Computed properties of Pt5Co3Al8 (Pmmm)

Pt5Co3Al8 was modelled from Ru5Co3Al8 (Pmmm; itself made from RuAl by substitution) by replacing Ru by Pt.

The geometry is from PBEsol (VASP, 450 eV cutoff) under symmetry constraints. Single-point runs followed with r2SCAN (VASP).

Computing times, on virtual CPUs of a shared server
Method | k-points | One run
PBEsol (VASP) | 10×5×3 | 1.8 min on 12 CPUs
r2SCAN (VASP) | 10×5×3 | 11 min on 12 CPUs
One run is the wall time to compute the 16-atom cell from scratch, at fixed geometry with those k-points, plus any analysis of its bands, orbitals and charges, which differs between methods.

The density of states is a broadened average over interpolated bands, and can be 20% or more from the value at the Fermi level itself. Bulk Pt5Co3Al8 was computed with parallel spins. At its relaxed geometry under PBEsol, one antiparallel start ends about 25 meV per magnetic atom higher, and no other order was tried.

The crystal is orthorhombic (Pmmm). Its primitive cell in POSCAR format:
Pt5Co3Al8
1.0
0 0 3.0512
5.9923 0 0
0 11.5849 0
Al Co Pt
8 3 5
Direct
0 0.748 0.6139
0 0.252 0.6139
0 0.748 0.3861
0 0.252 0.3861
0 0.7632 0.1217
0 0.2368 0.1217
0 0.7632 0.8783
0 0.2368 0.8783
0.5 0.5 0.5
0.5 0 0.5
0.5 0 0
0.5 0.5 0.2514
0.5 0 0.2555
0.5 0.5 0
0.5 0.5 0.7486
0.5 0 0.7445

Property | PBEsol | r2SCAN
Formation energy (eV/atom) | −0.813 | n/a
Spin moment per atom (μB) | 0.15 | 0.20
Volume per atom (Å³) | 13.24 | n/a
Density of states within 0.4 eV of E_F (states/eV per atom) | 0.44 | 0.28

It has no band gap in PBEsol, and the states at the Fermi level are mainly Co d and Pt d. The machine-learned potential SevenNet-l3i5 has no result, as it relaxes the crystal to another structure.